Relaxed structures: YPd6Cu6

In YPd6Cu6, one Pd atom in 12 (site 3 of 3) was replaced by Cd, In or Au. All runs used one cell of 26 atoms, in which the atoms and the lattice relaxed.

YPd6Cu6 (C2/m), relaxed in HSE06:
{"group": "C2/m", "cell": {"a": 9.929, "b": 8.792, "c": 4.987, "beta": 120.1}, "sites": [["Cu", "4e", 0.25, 0.25, 0], ["Cu", "4f", 0.25, 0.25, 0.5], ["Cu", "4h", 0, 0.2389, 0.5], ["Pd", "4g", 0, 0.3463, 0], ["Pd", "4i", 0.1586, 0.5, 0.6586], ["Pd", "4i", 0.1868, 0, 0.6872], ["Y", "2a", 0, 0, 0]]}

Cd substituting for Pd (site 3 of 3) in YPd6Cu6 (C2/m), 1 in 12, relaxed in r2SCAN:
26
Lattice="-2.4851 4.2757 4.3958 2.4851 -4.2757 4.3958 7.4693 4.2837 4.3958" pbc="T T T"
Cd 0 0 3.25
Pd 2.506 -1.353 4.387
Pd 2.511 1.354 4.387
Pd 0.003 2.683 4.391
Pd 4.979 2.68 4.385
Pd 4.977 0.004 5.727
Pd 0 0 5.866
Cu 0.025 4.282 6.47
Cu 4.959 4.278 6.47
Cu 1.246 -2.145 6.575
Cu 3.744 -2.128 6.578
Cu -1.246 2.145 6.575
Cu 3.735 2.141 6.585
Cu 6.211 2.136 6.578
Cu 1.259 2.152 6.583
Cu 3.725 6.408 6.583
Cu 2.506 0.002 6.687
Cu 7.449 0.006 6.687
Pd 2.492 4.28 7.441
Y 0 0 8.73
Y 4.977 0.004 8.783
Pd 2.49 1.603 8.78
Pd 7.467 1.601 8.787
Pd 4.959 2.929 8.783
Pd 4.963 5.636 8.783
Cu 3.735 2.143 10.98

Cd substituting for Pd (site 3 of 3) in YPd6Cu6 (C2/m), 1 in 12, relaxed in PBEsol:
26
Lattice="-2.4665 4.2488 4.3725 2.4665 -4.2488 4.3725 7.4098 4.2549 4.3725" pbc="T T T"
Cd 0 0 3.212
Pd 2.489 -1.341 4.367
Pd 2.491 1.342 4.367
Pd 0.002 2.657 4.37
Pd 4.94 2.652 4.364
Pd 4.938 0.003 5.688
Pd 0 0 5.81
Cu 4.918 4.25 6.432
Cu 0.025 4.254 6.432
Cu 1.235 -2.128 6.544
Cu 3.715 -2.113 6.547
Cu -1.235 2.128 6.544
Cu 1.248 2.136 6.55
Cu 6.161 2.119 6.547
Cu 3.695 6.367 6.55
Cu 3.705 2.126 6.552
Cu 2.484 0.002 6.659
Cu 7.392 0.004 6.659
Pd 2.472 4.252 7.413
Y 0 0 8.675
Y 4.938 0.003 8.737
Pd 2.47 1.603 8.736
Pd 7.408 1.598 8.743
Pd 4.919 2.913 8.739
Pd 4.921 5.596 8.739
Cu 3.705 2.129 10.925

Cd substituting for Pd (site 3 of 3) in YPd6Cu6 (C2/m), 1 in 12, relaxed in HSE06:
26
Lattice="-2.508 4.2994 4.4175 2.508 -4.2994 4.4175 7.5456 4.312 4.4175" pbc="T T T"
Cd 0 0 3.321
Pd 2.532 -1.371 4.404
Pd 2.539 1.374 4.403
Pd 0.004 2.714 4.409
Pd 5.03 2.716 4.401
Pd 5.027 0.006 5.753
Pd 0 0 5.936
Cu 0.026 4.307 6.509
Cu 5.011 4.304 6.509
Cu 1.262 -2.165 6.605
Cu 3.781 -2.142 6.607
Cu -1.262 2.165 6.605
Cu 1.276 2.168 6.612
Cu 3.773 2.155 6.612
Cu 6.273 2.154 6.607
Cu 3.762 6.443 6.612
Cu 2.535 0.002 6.705
Cu 7.519 0.011 6.705
Pd 2.519 4.306 7.472
Y 0 0 8.773
Y 5.027 0.006 8.823
Pd 2.516 1.596 8.819
Pd 7.542 1.598 8.826
Pd 5.007 2.938 8.821
Pd 5.014 5.683 8.822
Cu 3.772 2.157 11.029

In substituting for Pd (site 3 of 3) in YPd6Cu6 (C2/m), 1 in 12, relaxed in r2SCAN:
26
Lattice="-2.4884 4.2697 4.4097 2.4884 -4.2697 4.4097 7.4737 4.2747 4.4097" pbc="T T T"
In 0 0 3.305
Pd 2.516 -1.351 4.399
Pd 2.519 1.352 4.399
Pd 0.006 2.667 4.402
Pd 4.98 2.677 4.393
Pd 4.981 0.002 5.74
Pd 0 0 5.89
Cu 0.024 4.274 6.483
Cu 4.961 4.27 6.483
Cu 3.749 -2.131 6.591
Cu -1.25 2.148 6.593
Cu 1.263 2.147 6.605
Cu 3.737 2.136 6.602
Cu 6.213 2.136 6.591
Cu 3.722 6.397 6.605
Cu 2.51 -0.001 6.711
Cu 7.453 0.006 6.711
Pd 2.493 4.272 7.464
Y 0 0 8.778
Y 4.981 0.002 8.808
Pd 2.494 1.597 8.803
Pd 7.468 1.607 8.812
Pd 4.955 2.923 8.809
Pd 4.958 5.626 8.809
Cu 3.737 2.139 11.011
Cu 8.724 2.127 11.003

In substituting for Pd (site 3 of 3) in YPd6Cu6 (C2/m), 1 in 12, relaxed in PBEsol:
26
Lattice="-2.4698 4.245 4.3856 2.4698 -4.245 4.3856 7.4157 4.2487 4.3856" pbc="T T T"
In 0 0 3.27
Pd 2.499 -1.341 4.377
Pd 2.5 1.34 4.378
Pd 0.005 2.645 4.38
Pd 4.942 2.652 4.372
Pd 4.943 0.002 5.7
Pd 0 0 5.84
Cu 0.026 4.249 6.443
Cu 4.92 4.245 6.443
Cu 3.721 -2.116 6.558
Cu -1.239 2.133 6.558
Cu 1.253 2.134 6.57
Cu 3.708 2.122 6.568
Cu 6.164 2.12 6.558
Cu 3.693 6.36 6.57
Cu 2.489 -0.001 6.681
Cu 7.396 0.004 6.681
Pd 2.473 4.247 7.434
Y 0 0 8.718
Y 4.943 0.002 8.761
Pd 2.474 1.597 8.757
Pd 7.411 1.604 8.766
Pd 4.915 2.909 8.764
Pd 4.917 5.589 8.763
Cu 8.654 2.116 10.944
Cu 3.708 2.126 10.954

In substituting for Pd (site 3 of 3) in YPd6Cu6 (C2/m), 1 in 12, relaxed in HSE06:
26
Lattice="-2.5106 4.29 4.4336 2.5106 -4.29 4.4336 7.5471 4.299 4.4336" pbc="T T T"
In 0 0 3.386
Pd 2.539 -1.367 4.417
Pd 2.546 1.368 4.416
Pd 0.007 2.689 4.421
Pd 5.029 2.711 4.411
Pd 5.029 0.004 5.767
Pd 0 0 5.967
Cu 0.026 4.295 6.522
Cu 5.011 4.294 6.522
Cu 3.784 -2.147 6.622
Cu 3.774 2.148 6.631
Cu -1.267 2.169 6.626
Cu 1.28 2.162 6.636
Cu 6.273 2.156 6.622
Cu 3.757 6.427 6.636
Cu 6.303 6.42 6.626
Cu 2.538 -0.002 6.733
Cu 7.52 0.011 6.733
Pd 2.518 4.295 7.5
Y 0 0 8.835
Pd 2.518 1.588 8.844
Pd 5.001 2.931 8.849
Y 5.029 0.004 8.852
Pd 7.54 1.61 8.854
Pd 5.008 5.666 8.851
Cu 3.773 2.151 11.064

Au substituting for Pd (site 3 of 3) in YPd6Cu6 (C2/m), 1 in 12, relaxed in r2SCAN:
26
Lattice="-2.4788 4.2733 4.3861 2.4788 -4.2733 4.3861 7.4452 4.2783 4.3861" pbc="T T T"
Au 0 0 3.063
Pd 2.494 -1.349 4.389
Pd 2.495 1.35 4.387
Pd 0.001 2.667 4.389
Pd 4.963 2.664 4.384
Y 2.483 4.276 4.389
Pd 4.962 0.003 5.73
Pd 0 0 5.763
Cu 0.02 4.275 6.464
Cu 4.947 4.276 6.464
Cu 1.235 -2.129 6.579
Cu 3.73 -2.124 6.579
Cu -1.235 2.129 6.579
Cu 1.248 2.141 6.578
Cu 3.721 2.138 6.577
Cu 6.194 2.129 6.579
Cu 3.718 6.411 6.578
Cu 2.487 0.003 6.686
Cu 7.437 0.002 6.686
Pd 2.483 4.276 7.43
Y 0 0 8.727
Pd 2.482 1.614 8.77
Pd 7.444 1.611 8.775
Pd 4.95 2.928 8.773
Pd 4.951 5.627 8.775
Cu 3.724 2.14 10.963

Au substituting for Pd (site 3 of 3) in YPd6Cu6 (C2/m), 1 in 12, relaxed in PBEsol:
26
Lattice="-2.4595 4.2448 4.364 2.4595 -4.2448 4.364 7.3868 4.2497 4.364" pbc="T T T"
Au 0 0 3.058
Pd 2.474 -1.336 4.366
Pd 2.475 1.338 4.364
Pd 0.001 2.64 4.367
Pd 4.924 2.635 4.362
Y 2.464 4.247 4.366
Pd 0 0 5.726
Pd 4.923 0.002 5.69
Cu 0.018 4.247 6.425
Cu 4.909 4.247 6.425
Cu 1.225 -2.115 6.545
Cu 3.701 -2.11 6.545
Cu -1.225 2.115 6.545
Cu 1.238 2.127 6.544
Cu 3.692 2.124 6.544
Cu 6.146 2.115 6.545
Cu 3.689 6.368 6.544
Cu 2.467 0.003 6.659
Cu 7.379 0.001 6.659
Pd 2.464 4.247 7.402
Y 0 0 8.688
Pd 2.463 1.615 8.726
Pd 7.386 1.61 8.731
Pd 4.912 2.912 8.728
Pd 4.913 5.586 8.73
Cu 3.695 2.126 10.908

Au substituting for Pd (site 3 of 3) in YPd6Cu6 (C2/m), 1 in 12, relaxed in HSE06:
26
Lattice="-2.4992 4.3004 4.4063 2.4992 -4.3004 4.4063 7.5061 4.3052 4.4063" pbc="T T T"
Au 0 0 3.116
Pd 2.514 -1.366 4.406
Pd 2.513 1.368 4.403
Pd 0.001 2.7 4.406
Pd 5.003 2.699 4.401
Y 2.503 4.303 4.408
Pd 0 0 5.815
Pd 5.003 0.002 5.756
Cu 0.015 4.303 6.501
Cu 4.992 4.303 6.501
Cu 1.249 -2.15 6.606
Cu 3.759 -2.142 6.605
Cu 6.247 2.147 6.605
Cu -1.249 2.15 6.606
Cu 1.259 2.157 6.606
Cu 3.752 2.152 6.604
Cu 3.748 6.449 6.606
Cu 2.51 0.002 6.705
Cu 7.495 0.002 6.705
Pd 2.503 4.303 7.459
Y 0 0 8.772
Pd 2.503 1.606 8.807
Pd 7.505 1.606 8.813
Pd 4.993 2.937 8.809
Pd 4.992 5.671 8.812
Cu 3.754 2.153 11.01
